Relaxed structures: PtNb2S4Se2

In PtNb2S4Se2, every Nb atom was replaced by V or Ta. Each began in the structure of PtNb2S4Se2, and the atoms and the lattice relaxed within its symmetry.

PtNb2S4Se2 (C2/m), relaxed in BEEF-vdW (VASP):
{"group": "C2/m", "cell": {"a": 13.16, "b": 3.33, "c": 10.294, "beta": 117.69}, "sites": [["Nb", "4i", 0.1777, 0.5, 0.2928], ["Pt", "2a", 0, 0, 0], ["S", "4i", 0.1747, 0.5, 0.5458], ["S", "4i", 0.2016, 0, 0.1289], ["Se", "4i", 0.0076, 0, 0.2466]]}

PtNb2S4Se2 (C2/m), relaxed in vdW-DF-C09 (SIESTA):
{"group": "C2/m", "cell": {"a": 11.941, "b": 3.264, "c": 9.789, "beta": 114.02}, "sites": [["Nb", "4i", 0.1792, 0.5, 0.2902], ["Pt", "2a", 0, 0, 0], ["S", "4i", 0.1649, 0.5, 0.548], ["S", "4i", 0.2142, 0, 0.1209], ["Se", "4i", 0.0036, 0, 0.7475]]}

PtV2S4Se2 (C2/m), relaxed in rVV10 (our DFT code):
{"group": "C2/m", "cell": {"a": 12.234, "b": 3.153, "c": 9.766, "beta": 114.02}, "sites": [["Pt", "2a", 0, 0, 0], ["S", "4i", 0.174, 0.5, 0.5516], ["S", "4i", 0.2102, 0, 0.1312], ["Se", "4i", 0.004, 0, 0.2579], ["V", "4i", 0.1777, 0.5, 0.2953]]}

PtV2S4Se2 (C2/m), relaxed in BEEF-vdW (VASP):
{"group": "C2/m", "cell": {"a": 12.944, "b": 3.145, "c": 9.986, "beta": 116.92}, "sites": [["Pt", "2a", 0, 0, 0], ["S", "4i", 0.1809, 0.5, 0.5493], ["S", "4i", 0.2028, 0, 0.136], ["Se", "4i", 0.0098, 0, 0.2544], ["V", "4i", 0.1753, 0.5, 0.2958]]}

PtV2S4Se2 (C2/m), relaxed in HSE06+D3(BJ) (our DFT code):
{"group": "C2/m", "cell": {"a": 11.586, "b": 3.052, "c": 9.358, "beta": 113.19}, "sites": [["Pt", "2a", 0, 0, 0], ["S", "4i", 0.1718, 0.5, 0.5503], ["S", "4i", 0.2152, 0, 0.1305], ["Se", "4i", 0.0022, 0, 0.2609], ["V", "4i", 0.1779, 0.5, 0.2946]]}

PtV2S4Se2 (C2/m), relaxed in vdW-DF-C09 (SIESTA):
{"group": "C2/m", "cell": {"a": 11.834, "b": 3.081, "c": 9.483, "beta": 113.16}, "sites": [["Pt", "2a", 0, 0, 0], ["S", "4i", 0.1724, 0.5, 0.5527], ["S", "4i", 0.2138, 0, 0.1267], ["Se", "4i", 0.0008, 0, 0.7384], ["V", "4i", 0.1758, 0.5, 0.2926]]}

PtTa2S4Se2 (C2/m), relaxed in BEEF-vdW (VASP):
{"group": "C2/m", "cell": {"a": 13.174, "b": 3.331, "c": 10.333, "beta": 117.64}, "sites": [["Pt", "2a", 0, 0, 0], ["S", "4i", 0.1744, 0.5, 0.5456], ["S", "4i", 0.2015, 0, 0.1302], ["Se", "4i", 0.009, 0, 0.2466], ["Ta", "4i", 0.1788, 0.5, 0.2946]]}

PtTa2S4Se2 (C2/m), relaxed in vdW-DF-C09 (SIESTA):
{"group": "C2/m", "cell": {"a": 11.878, "b": 3.27, "c": 9.796, "beta": 113.73}, "sites": [["Pt", "2a", 0, 0, 0], ["S", "4i", 0.164, 0.5, 0.5479], ["S", "4i", 0.2147, 0, 0.1226], ["Se", "4i", 0.0025, 0, 0.7473], ["Ta", "4i", 0.1812, 0.5, 0.2923]]}

PtV2S4Se2 (C2/m), held on the lattice of PtNb2S4Se2, relaxed in r2SCAN+D3(BJ) (our DFT code):
{"group": "C2/m", "cell": {"a": 12.173, "b": 3.308, "c": 9.937, "beta": 115.0}, "sites": [["Pt", "2a", 0, 0, 0], ["S", "4i", 0.1782, 0.5, 0.5486], ["S", "4i", 0.2084, 0, 0.14], ["Se", "4i", 0.0075, 0, 0.2512], ["V", "4i", 0.1797, 0.5, 0.2984]]}

PtV2S4Se2 (C2/m), held on the lattice of PtNb2S4Se2, relaxed in rVV10 (our DFT code):
{"group": "C2/m", "cell": {"a": 12.322, "b": 3.342, "c": 10.06, "beta": 114.68}, "sites": [["Pt", "2a", 0, 0, 0], ["S", "4i", 0.1769, 0.5, 0.549], ["S", "4i", 0.2091, 0, 0.1392], ["Se", "4i", 0.007, 0, 0.2531], ["V", "4i", 0.1801, 0.5, 0.2981]]}

PtV2S4Se2 (C2/m), held on the lattice of PtNb2S4Se2, relaxed in BEEF-vdW (VASP):
{"group": "C2/m", "cell": {"a": 13.165, "b": 3.33, "c": 10.286, "beta": 117.64}, "sites": [["Pt", "2a", 0, 0, 0], ["S", "4i", 0.1847, 0.5, 0.5476], ["S", "4i", 0.2001, 0, 0.1435], ["Se", "4i", 0.0138, 0, 0.2505], ["V", "4i", 0.1772, 0.5, 0.2988]]}

PtV2S4Se2 (C2/m), held on the lattice of PtNb2S4Se2, relaxed in HSE06+D3(BJ) (our DFT code):
{"group": "C2/m", "cell": {"a": 11.674, "b": 3.257, "c": 9.684, "beta": 113.91}, "sites": [["Pt", "2a", 0, 0, 0], ["S", "4i", 0.1746, 0.5, 0.5478], ["S", "4i", 0.2138, 0, 0.1397], ["Se", "4i", 0.006, 0, 0.2552], ["V", "4i", 0.1811, 0.5, 0.2983]]}

PtV2S4Se2 (C2/m), held on the lattice of PtNb2S4Se2, relaxed in vdW-DF-C09 (SIESTA):
{"group": "C2/m", "cell": {"a": 11.94, "b": 3.264, "c": 9.789, "beta": 114.02}, "sites": [["Pt", "2a", 0, 0, 0], ["S", "4i", 0.1752, 0.5, 0.5497], ["S", "4i", 0.2129, 0, 0.1349], ["Se", "4i", 0.0037, 0, 0.2566], ["V", "4i", 0.1787, 0.5, 0.2953]]}
